Relaxed structures: La2RuAlO6

Biaxial strain was applied to La2RuAlO6 in the (001) plane. Positive strain is tensile. The atoms and the rest of the lattice relaxed, so that the only stress is the imposed one.

La2RuAlO6 (I4/m), spin-polarized, unstable to distortion according to a learned potential, relaxed in PBEsol (VASP):
{"group": "I4/m", "cell": {"a": 5.412, "c": 7.809}, "sites": [["Al", "2a", 0, 0, 0], ["La", "4d", 0, 0.5, 0.25], ["O", "4e", 0, 0, 0.2418], ["O", "8h", 0.1887, 0.2922, 0], ["Ru", "2b", 0, 0, 0.5]]}

La2RuAlO6 (I4/m), -0.75% biaxial strain in the (001) plane, spin-polarized, relaxed in PBEsol (VASP):
{"group": "I4/m", "cell": {"a": 5.372, "c": 7.855}, "sites": [["Al", "2a", 0, 0, 0], ["La", "4d", 0, 0.5, 0.25], ["O", "4e", 0, 0, 0.2423], ["O", "8h", 0.1876, 0.2928, 0], ["Ru", "2b", 0, 0, 0.5]]}

La2RuAlO6 (I4/m), +0.75% biaxial strain in the (001) plane, spin-polarized, relaxed in PBEsol (VASP):
{"group": "I4/m", "cell": {"a": 5.453, "c": 7.763}, "sites": [["Al", "2a", 0, 0, 0], ["La", "4d", 0, 0.5, 0.25], ["O", "4e", 0, 0, 0.2415], ["O", "8h", 0.1895, 0.292, 0], ["Ru", "2b", 0, 0, 0.5]]}

La2RuAlO6 (I4/m), +1.5% biaxial strain in the (001) plane, spin-polarized, relaxed in PBEsol (VASP):
{"group": "I4/m", "cell": {"a": 5.494, "c": 7.722}, "sites": [["Al", "2a", 0, 0, 0], ["La", "4d", 0, 0.5, 0.25], ["O", "4e", 0, 0, 0.2412], ["O", "8h", 0.19, 0.292, 0], ["Ru", "2b", 0, 0, 0.5]]}

La2RuAlO6 (I4/m), +1.5% biaxial strain in the (001) plane, other dimensions held, spin-polarized, relaxed in PBEsol (VASP):
{"group": "I4/m", "cell": {"a": 5.494, "c": 7.808}, "sites": [["Al", "2a", 0, 0, 0], ["La", "4d", 0, 0.5, 0.25], ["O", "4e", 0, 0, 0.2417], ["O", "8h", 0.1885, 0.2932, 0], ["Ru", "2b", 0, 0, 0.5]]}
